Relaxed structures: Cr2AsSb

Films of Cr2AsSb with (11-20) faces were cut to different thicknesses. Each has the bulk's composition, and bare surfaces. The in-plane lattice was held at the bulk's, and all atoms relaxed.

Cr2AsSb (P-6m2), spin-polarized, relaxed in PBE (VASP):
{"group": "P-6m2", "cell": {"a": 3.805, "c": 5.864}, "sites": [["As", "1b", 0, 0, 0.5], ["Cr", "2h", "1/3", "2/3", 0.2668], ["Sb", "1e", "2/3", "1/3", 0]]}

The (11-20) surface of Cr2AsSb (P-6m2), 3.8 Å film, spin-polarized, relaxed in PBE (VASP):
8
Lattice="5.8641 0 0 0 6.5911 0 0 0 14.9026" pbc="T T F"
Sb 0 3.845 5.908
As 2.932 0.549 6.304
Cr 1.48 2.197 7.451
Cr 4.384 2.197 7.451
Cr 1.48 5.493 7.451
Cr 4.384 5.493 7.451
As 2.932 3.845 8.599
Sb 0 0.549 8.995

The (11-20) surface of Cr2AsSb (P-6m2), 5.7 Å film, spin-polarized, relaxed in PBE (VASP):
12
Lattice="5.8641 0 0 0 6.5911 0 0 0 16.8053" pbc="T T F"
Sb 0 3.3 6.309
As 2.932 0.983 6.636
Cr 1.533 5.488 6.647
Cr 4.331 5.488 6.647
Sb 0 0.121 8.403
Cr 1.532 2.274 8.403
Cr 4.332 2.274 8.403
As 2.932 4.357 8.403
As 2.932 0.983 10.169
Cr 1.533 5.488 10.158
Cr 4.331 5.488 10.158
Sb 0 3.3 10.496

The (11-20) surface of Cr2AsSb (P-6m2), 7.6 Å film, spin-polarized, relaxed in PBE (VASP):
16
Lattice="5.8641 0 0 0 6.5911 0 0 0 18.7079" pbc="T T F"
Sb 0 3.354 6.151
As 2.932 0.907 6.53
Cr 1.525 5.461 6.823
Cr 4.339 5.461 6.823
Cr 1.537 2.257 8.152
Cr 4.328 2.257 8.152
Sb 0 0.082 8.582
As 2.932 4.388 8.565
As 2.932 1.093 10.143
Sb 0 3.377 10.126
Cr 1.537 5.552 10.556
Cr 4.328 5.552 10.556
Cr 1.525 2.165 11.885
Cr 4.339 2.165 11.885
As 2.932 4.203 12.178
Sb 0 0.059 12.556
